Relaxed structures: Hf2Ti4C3N3

In Hf2Ti4C3N3, one N atom in 9 (site 2 of 3) was replaced by B or S. All runs used one cell of 36 atoms, in which the atoms and the lattice relaxed.

B substituting for N (site 2 of 3) in Hf2Ti4C3N3 (C2), 1 in 9, relaxed in r2SCAN:
36
Lattice="0.8999 -4.6689 5.0947 0.8999 4.6689 5.0947 -7.2081 0 5.0963" pbc="T T T"
C -0.901 -0.782 2.548
Ti -0.022 -2.331 3.805
Hf -2.718 -0.784 3.836
Ti -0.028 0.795 3.802
N 0.896 -3.849 5.099
C -1.786 -2.385 5.095
N -4.505 -0.759 5.096
N 0.888 -0.803 5.096
N -1.799 0.82 5.091
C 0.883 2.284 5.095
Ti -0.875 -3.874 6.388
Ti -3.578 -2.32 6.395
Hf -6.293 -0.784 6.355
Hf -0.886 -0.783 6.366
Ti -3.587 0.793 6.38
Ti -0.881 2.337 6.385
C -0.001 -2.398 7.642
C -2.696 -0.785 7.645
N -5.424 0.83 7.624
N -0.001 0.831 7.642
C -2.693 2.276 7.636
N -2.687 -3.839 7.662
C -5.418 -2.393 7.651
Ti -4.524 -3.876 8.906
Ti -1.839 -2.333 8.907
Hf -4.538 -0.788 8.912
Hf 0.883 -0.783 8.919
Ti -1.808 0.788 8.917
Ti -4.533 2.349 8.891
C -3.605 -2.404 10.19
N -0.891 -0.803 10.189
B -3.605 0.861 10.19
Ti -5.372 -2.333 11.473
Hf -2.673 -0.788 11.469
Ti -5.403 0.788 11.464
C -4.515 -0.785 12.736

B substituting for N (site 2 of 3) in Hf2Ti4C3N3 (C2), 1 in 9, relaxed in PBE:
36
Lattice="0.9032 -4.6817 5.1102 0.9032 4.6817 5.1102 -7.2272 0 5.1105" pbc="T T T"
C -0.903 -0.784 2.555
Ti -0.021 -2.338 3.817
Hf -2.725 -0.785 3.847
Ti -0.026 0.795 3.814
N 0.9 -3.856 5.114
C -1.792 -2.395 5.11
N -4.517 -0.764 5.11
N 0.893 -0.803 5.112
N -1.804 0.826 5.106
C 0.888 2.286 5.11
Ti -0.877 -3.886 6.407
Ti -3.584 -2.323 6.417
Hf -6.309 -0.785 6.374
Hf -0.887 -0.785 6.383
Ti -3.596 0.794 6.398
Ti -0.883 2.344 6.403
N -5.437 0.834 7.648
N -2.694 -3.847 7.682
C -5.43 -2.402 7.672
C 0 -2.407 7.665
C -2.703 -0.787 7.669
N 0 0.836 7.665
C -2.701 2.28 7.659
Ti -4.535 -3.888 8.933
Ti -1.84 -2.341 8.933
Hf -4.55 -0.792 8.938
Hf 0.886 -0.785 8.948
Ti -1.806 0.789 8.939
Ti -4.547 2.358 8.914
C -3.614 -2.411 10.221
N -0.894 -0.803 10.219
B -3.614 0.867 10.221
Ti -5.388 -2.341 11.508
Hf -2.678 -0.792 11.503
Ti -5.422 0.789 11.502
C -4.525 -0.787 12.772

S substituting for N (site 2 of 3) in Hf2Ti4C3N3 (C2), 1 in 9, relaxed in r2SCAN:
36
Lattice="0.9093 -4.695 5.1363 0.9093 4.695 5.1363 -7.2475 0 5.1315" pbc="T T T"
C -0.905 -0.786 2.567
Ti -0.036 0.8 3.834
Ti -0.025 -2.324 3.865
Hf -2.732 -0.791 3.862
N 0.907 -3.877 5.143
C -1.789 -2.393 5.145
N -4.529 -0.761 5.133
N 0.895 -0.809 5.118
N -1.807 0.818 5.128
C 0.889 2.302 5.126
Ti -0.864 -3.895 6.437
Hf -6.325 -0.791 6.405
Hf -0.877 -0.799 6.397
Ti -3.588 0.793 6.417
Ti -0.875 2.371 6.406
Ti -3.469 -2.249 6.55
N -2.7 -3.864 7.712
C -5.453 -2.423 7.698
C 0.004 -2.412 7.704
C -2.69 -0.766 7.724
N -5.448 0.831 7.691
N 0.004 0.825 7.704
C -2.695 2.272 7.704
Hf -4.593 -0.885 8.942
Ti -1.678 0.787 8.863
Ti -4.679 2.446 8.852
Ti -4.56 -3.902 8.986
Ti -1.806 -2.355 8.975
Hf 0.886 -0.799 9.01
C -3.619 -2.412 10.269
N -0.886 -0.809 10.29
S -3.619 0.909 10.269
Ti -5.432 -2.355 11.564
Hf -2.645 -0.885 11.596
Ti -5.561 0.787 11.676
C -4.548 -0.766 12.815

S substituting for N (site 2 of 3) in Hf2Ti4C3N3 (C2), 1 in 9, relaxed in PBE:
36
Lattice="0.9123 -4.7075 5.1516 0.9123 4.7075 5.1516 -7.2687 0 5.1464" pbc="T T T"
C -0.907 -0.789 2.575
Ti -0.037 0.8 3.847
Ti -0.023 -2.331 3.874
Hf -2.741 -0.793 3.874
N -4.542 -0.767 5.148
N 0.899 -0.811 5.133
N -1.813 0.823 5.144
C 0.893 2.304 5.141
N 0.91 -3.884 5.158
C -1.795 -2.404 5.16
Hf -6.342 -0.793 6.423
Hf -0.88 -0.8 6.417
Ti -3.597 0.795 6.436
Ti -0.879 2.376 6.427
Ti -0.865 -3.907 6.455
Ti -3.479 -2.255 6.574
N -2.708 -3.871 7.734
C -5.467 -2.433 7.718
C 0.005 -2.422 7.727
N -5.463 0.837 7.714
N 0.005 0.83 7.727
C -2.704 2.274 7.73
C -2.697 -0.766 7.75
Ti -1.68 0.786 8.893
Ti -4.692 2.453 8.874
Ti -4.574 -3.913 9.012
Ti -1.811 -2.362 9.004
Hf -4.605 -0.884 8.97
Hf 0.89 -0.8 9.036
C -3.629 -2.421 10.3
N -0.889 -0.811 10.32
S -3.629 0.921 10.3
Ti -5.448 -2.362 11.595
Hf -2.654 -0.884 11.629
Ti -5.579 0.786 11.706
C -4.562 -0.766 12.849
